CaLiAuAl (Cmc21)

This crystal was built from CaMgAuAl (Cmc21) by replacing Mg by Li.

How was it computed?
r2SCAN: meta-GGA DFT, gave the structure
PBEsol: plane-wave DFT, relaxed for itself

Computing times, on virtual CPUs of a shared AMD EPYC server
Method | k-points | One run
r2SCAN | 10×10×5 | 2.1 min on 1 CPU
PBEsol | 10×10×5 | 96 s on 1 CPU
r2SCAN+SOC | 10×10×5 | 2.1 min on 2 CPUs
HSE06 | 8×8×4 | 1.7 min on 6 CPUs
HSEsol | 8×8×4 | 2 min on 6 CPUs
One run is the wall time to compute the 8-atom cell from scratch, at fixed geometry with those k-points, plus any analysis of its bands, orbitals and charges, which differs between methods.

The resistivity is only the part that phonons cause in a perfect, ordered crystal, by the Boltzmann equation with harmonic phonons and no thermal expansion. In tests, half of 74 compounds measured 1.1 to 2 times r2SCAN's value, or 1.2 to 2.1 times PBEsol's, in part from their defects. A quarter measured more, carbides often several times as much, and a few about a third less than was computed. Spin-orbit coupling is left out, and can matter with Au: in tests with Ta, W, Re, Ir and Pt, leaving it out put the resistivity 4 to 36% low. The mean over directions is the inverse of the mean conductivity, and is near a polycrystal's value.

Where are the atoms?
The crystal is orthorhombic (Cmc21). Its primitive cell in JSON:
{"lattice_angstrom": [[2.1491, -5.2036, 0.0], [2.1491, 5.2036, 0.0], [0.0, 0.0, 7.5988]], "species": ["Li", "Li", "Al", "Al", "Ca", "Ca", "Au", "Au"], "fractional": [[0.655, 0.345, 0.1785], [0.345, 0.655, 0.6785], [0.6733, 0.3267, 0.7967], [0.3267, 0.6733, 0.2967], [0.9431, 0.0569, 0.0053], [0.0569, 0.9431, 0.5053], [0.7743, 0.2257, 0.4824], [0.2257, 0.7743, 0.9824]]}

What is known of its stability?
At 0 K, r2SCAN finds no imaginary vibration in a supercell of 144 atoms.

What does the calculation predict?
Formation energy (eV/atom): r2SCAN gives −0.568, PBEsol gives −0.528
Volume per atom (Å³): r2SCAN gives 21.24, PBEsol gives 20.70
Resistivity from phonons at 300 K (mean over directions), in μΩ cm: r2SCAN gives 25.3, PBEsol gives 25.3
Bulk modulus (GPa): PBEsol gives 47

It has no band gap in r2SCAN. It has none in HSE06 or HSEsol either.